Crystal record: Li3AuI4 (Amm2)

Li3AuI4 was built from Li3AgI4 (I-42m) by rearranging the Li and Ag atoms into a pattern of space group Amm2, then replacing Ag by Au.

How was it computed?
HSE06: hybrid DFT (our DFT code), gave the structure
r2SCAN: meta-GGA DFT (our DFT code), relaxed for itself
r2SCAN+SOC: meta-GGA DFT (our DFT code), at the HSE06 geometry

Computing times, on virtual CPUs of a shared AMD EPYC server
Method | k-points | One run
HSE06 (our DFT code) | 6×4×4 | 2.8 min on 4 CPUs
r2SCAN (our DFT code) | 6×4×4 | 98 s on 1 CPU
r2SCAN+SOC (our DFT code) | 6×4×4 | 2.7 min on 4 CPUs
DSH (VASP) | 3×2×2 | not given
One run is the wall time to compute the 8-atom cell from scratch, at fixed geometry with those k-points, plus any analysis of its bands, orbitals and charges, which differs between methods. One run of DSH (VASP) leaves out the run for its permittivity.

The formation energy's elemental references include the I2 molecule.

Where are the atoms?
The crystal is orthorhombic (Amm2). Its primitive cell in extended XYZ format, in Å:
8
Lattice="-3.2389 -3.2389 0 -3.2052 3.2052 -6.3714 3.2052 -3.2052 -6.3714" pbc="T T T"
Li -3.174 3.174 -6.378
Li -0.031 0.031 -6.378
Li -3.222 -0.017 -3.196
Au -0.017 -3.222 -3.209
I -1.603 1.603 -4.75
I 1.603 -1.603 -4.823
I -1.601 -1.638 -7.933
I -1.638 -1.601 -1.561

Li has 4 I at 2.75 to 2.79 Å; Au has 4 I at 2.80 to 2.82 Å.

What does the calculation predict?
Property | HSE06 | r2SCAN | r2SCAN+SOC
Band gap (eV) | 2.71 | 1.99 | 1.88
Formation energy (eV/atom) | −1.089 | −1.132 | n/a
Volume per atom (Å³) | 33.07 | 33.02 | n/a
Harmonic-mean electron mass (m_e) | 0.262 | 0.264 | 0.262
Harmonic-mean hole mass (m_e) | 0.70 | 0.72 | 0.74

In HSE06 the gap is direct. The hybrid DSH in the program VASP disagrees on the band gap, giving 4.04 eV.

What is known of its stability?
At 0 K, PBEsol in our DFT code finds a vibration that is very soft or unstable.